Computed properties of AgFeIr2 (Fm-3m)

This crystal was modelled from MgFeIr2 (Fm-3m) by replacing Mg by Ag.

We optimised the atoms and lattice with plane-wave PBEsol in VASP, keeping the symmetry. We then ran the hybrid HSE06 (VASP) on the result. For comparison we relaxed it with the machine-learned potential PET-OMat-S.

Computing times, on virtual CPUs of a shared Intel Xeon server
Method | k-points | One run
PBEsol (VASP) | 11×11×11 | not given
HSE06 (VASP) | 10×10×10 | not given
PET-OMat-S | n/a | under 1 s on 1 CPU
PBEsol+DMFT (w2dynamics) | 18×18×18 | 8.5 min on 8 CPUs
One run is the wall time to compute the 4-atom cell from scratch, at fixed geometry with those k-points, plus any analysis of its bands, orbitals and charges, which differs between methods. HSE06 (VASP) takes its exact exchange from every second k-point along each axis. DMFT's k-points and times are for primitive cells, which can have fewer atoms, and one run covers its bands and all the iterations of its loop.

A machine-learned potential finds that this structure, once disturbed, distorts and gains at least 73 meV per atom. The Fermi velocity is from interpolated bands, which at times puts it 10 to 20% too low. HSE06 tends to make a metal's bands too wide and its moments too large, so a GGA is often nearer to measurement. The density of states is a broadened average over interpolated bands, and can be 20% or more from the value at the Fermi level itself. Bulk AgFeIr2 was computed with parallel spins. At its relaxed geometry under PBEsol, the lower of two antiparallel starts ends within 15 meV per magnetic atom, so the true order is left open.

The crystal is cubic (Fm-3m). Its primitive cell in POSCAR format:
AgFeIr2
1.0
0 3.0452 3.0452
3.0452 0 3.0452
3.0452 3.0452 0
Ag Fe Ir
1 1 2
Direct
0 0 0
0.5 0.5 0.5
0.25 0.25 0.25
0.75 0.75 0.75

Property | Method and value
Formation energy (eV/atom) | PBEsol gives 0.451, PET-OMat-S gives 0.417
Spin moment per atom (μB) | PBEsol gives 0.85, HSE06 gives 1.39
Volume per atom (Å³) | PBEsol gives 14.12, PET-OMat-S gives 14.71
Density of states at E_F (states/eV per atom) | PBEsol gives 1.02, HSE06 gives 0.50
Highest phonon at Γ (cm⁻¹) | PBEsol gives 227, PET-OMat-S gives 208
Mean Fermi velocity (10⁵ m/s) | PBEsol gives 3.0

It has no band gap in PBEsol, and the states at the Fermi level are mainly Ir d. It has none in HSE06 either. Dynamical mean-field theory (PBEsol+DMFT in w2dynamics; U = 6.6 eV and J = 0.82 eV on Fe d) describes the paramagnet at 600 K. Such results depend on U and J. The paramagnet is a bad metal, in which d electrons of Fe scatter too strongly to form quasiparticles, so it has no mass enhancement. It has unscreened d moments of up to 2.7 μB.

At 0 K, PBEsol finds it unstable against strain, though SOGGA in the program VASP finds no imaginary vibration at the zone centre. In PBEsol it is unstable against its elements.